Relaxed structures: RhCo7

In RhCo7, every Rh atom was replaced by Pd or Ir. Each began in the structure of RhCo7, and the atoms and the lattice relaxed within its symmetry.

RhCo7 (Fmmm), spin-polarized, relaxed in vdW-DF-cx (SIESTA):
{"group": "Fmmm", "cell": {"a": 4.992, "b": 7.056, "c": 9.998}, "sites": [["Co", "4b", 0, 0, 0.5], ["Co", "8i", 0, 0, 0.2538], ["Co", "16j", 0.25, 0.25, 0.1291], ["Rh", "4a", 0, 0, 0]]}

PdCo7 (Fmmm), spin-polarized, relaxed in vdW-DF-cx (SIESTA):
{"group": "Fmmm", "cell": {"a": 5.007, "b": 7.069, "c": 10.031}, "sites": [["Co", "4b", 0, 0, 0.5], ["Co", "8i", 0, 0, 0.2543], ["Co", "16j", 0.25, 0.25, 0.1307], ["Pd", "4a", 0, 0, 0]]}

IrCo7 (Fmmm), spin-polarized, relaxed in vdW-DF-cx (SIESTA):
{"group": "Fmmm", "cell": {"a": 4.996, "b": 7.068, "c": 9.973}, "sites": [["Co", "4b", 0, 0, 0.5], ["Co", "8i", 0, 0, 0.253], ["Co", "16j", 0.25, 0.25, 0.1285], ["Ir", "4a", 0, 0, 0]]}
